Tetragonal SmIrAl6 from first principles

This crystal was derived from LaIrAl6 (P4/mmm) by replacing La by Sm.

The geometry is from PBEsol (VASP, 500 eV cutoff) under symmetry constraints. Single-point runs followed with PBEsol+SOC (VASP).

Computing times, on virtual CPUs of a shared Intel Xeon server
Method | k-points | One run
PBEsol (VASP) | 9×9×5 | 3 min on 6 CPUs
PBEsol+SOC (VASP) | 9×9×5 | 12 min on 6 CPUs
One run is the wall time to compute the 8-atom cell from scratch, at fixed geometry with those k-points, plus any analysis of its bands, orbitals and charges, which differs between methods.

A machine-learned potential finds that this structure, once disturbed, distorts and gains at least 15 meV per atom. PBEsol: Without U the 4f levels lie too near the Fermi level. PBEsol+SOC: Without U the 4f levels lie too near the Fermi level; the spins' axis needn't be the easy one; such a functional's orbital moments tend to be too small, by 30 to 50% in metallic Fe and Co and several times over in CoO; the orbital moments and any gap depend on which of an open shell's states the run finds, which needn't be the lowest. Bulk SmIrAl6 was computed with parallel spins. At its relaxed geometry under PBEsol, one antiparallel start ends about 35 meV per magnetic atom lower, so the moment, gap and stability given are not the ground state's.

The crystal is tetragonal (P4/mmm). Its primitive cell in POSCAR format:
SmIrAl6
1.0
4.2191 0 0
0 4.2191 0
0 0 8.513
Al Sm Ir
6 1 1
Direct
0.5 0.5 0.1452
0.5 0.5 0.8548
0 0.5 0.3379
0 0.5 0.6621
0.5 0 0.3379
0.5 0 0.6621
0 0 0
0 0 0.5

At 0 K, the machine-learned potential SevenNet-0 finds it unstable, with imaginary vibration in a supercell of 32 atoms (down to 41i cm⁻¹).

Property | Method and value
Formation energy (eV/atom) | PBEsol gives −0.478
Spin moment per atom (μB) | PBEsol gives 0.72, PBEsol+SOC gives 0.71
Volume per atom (Å³) | PBEsol gives 18.94

It has no band gap in PBEsol, and the states at the Fermi level are mainly Sm f. r2SCAN-L in the program VASP has no result, as it failed a test of convergence. The hybrid HSE06 in the program VASP has no result, as it failed a test of convergence.